Crystal record: Lu2Fe9Ni3Sb7 (P-6)

The starting structure is that of Lu2Fe12P7 (P-6), with the Fe on one of its sites replaced by Ni, and P replaced by Sb.

Method
VASP relaxed the atoms and the lattice in PBE, with PBE PAW potentials (Fe_pv, Ni_pv, Sb, Lu_3), a 520 eV cutoff, Gaussian smearing of 0.1 eV and 3×3×6 k-points along the computed cell's own vectors. The spins are collinear and spin–orbit coupling is left out, so no moment has an orbital part. An atom's moment is the part within a sphere round it, so the atoms' moments needn't add up to the cell's. In a test, such moments on V to Ni lay typically 0.2 to 0.4 μB from measured ordered moments. In a test, a search of spin orders like the one below ended with antiparallel spins for three in four known antiferromagnets, and with parallel ones for seven in eight ferromagnets.

Computing times, on virtual CPUs of a shared Intel Xeon server
Method | k-points | Work | Runs | Total CPU time
PBE (VASP) | 3×3×6 | 1 cell of 21 atoms, relaxed | 12 | 41 h
A total includes any relaxation, mostly from another method's geometry, and further runs for band edges, spin states, other properties or references, whose cells and meshes can differ.

The PBE formation energy is against the pure elements, each relaxed by the same method, and has no fitted corrections. In a test on known compounds, such values lay typically 0.05 eV per atom from measured enthalpies, and over 0.18 in one case of ten. It doesn't show whether the crystal is stable against other compounds.

Structure
The crystal is hexagonal, P-6 (No. 174), with a = 9.725 Å, c = 4.321 Å. These and the sites are of the conventional cell, and the computed one has 21 atoms.

Element | Site | Position | Spin moment in PBE (μB)
Fe | 3j | 0.2609, 0.3563, 0 | 1.90
Fe | 3j | 0.3662, 0.1659, 0 | 2.00
Fe | 3k | 0.5408, 0.1590, 1/2 | 2.64
Ni | 3k | 0.0549, 0.3019, 1/2 | 0.17
Sb | 3j | 0.0773, 0.4712, 0 | −0.03
Sb | 3k | 0.2646, 0.2206, 1/2 | −0.03
Sb | 1e | 2/3, 1/3, 0 | −0.06
Lu | 1a | 0, 0, 0 | −0.07
Lu | 1d | 1/3, 2/3, 1/2 | −0.06

Results
Property | Method and value
Net spin moment of the 21-atom cell | PBE gives 19.69 μB
Formation energy | PBE gives −0.062 eV/atom
Volume | PBE gives 16.85 Å³ per atom

In PBE the state given has parallel spins, and no gap or one of under 0.1 eV. Its spins started with sizes of 3 μB on Fe and 1.5 μB on Ni. The crystal was first relaxed from a start with parallel spins, and two other patterns of signs were then tried at that geometry. The first state is the one given. The nearest other had antiparallel spins that don't cancel, with a net moment of 2.59 μB for this cell, and lay 116 meV per atom of Fe above it. An order that wasn't tried may lie lower. The relaxation kept the symmetry of the atoms and their starting spins. Any distortions of under 0.02 Å were then averaged out.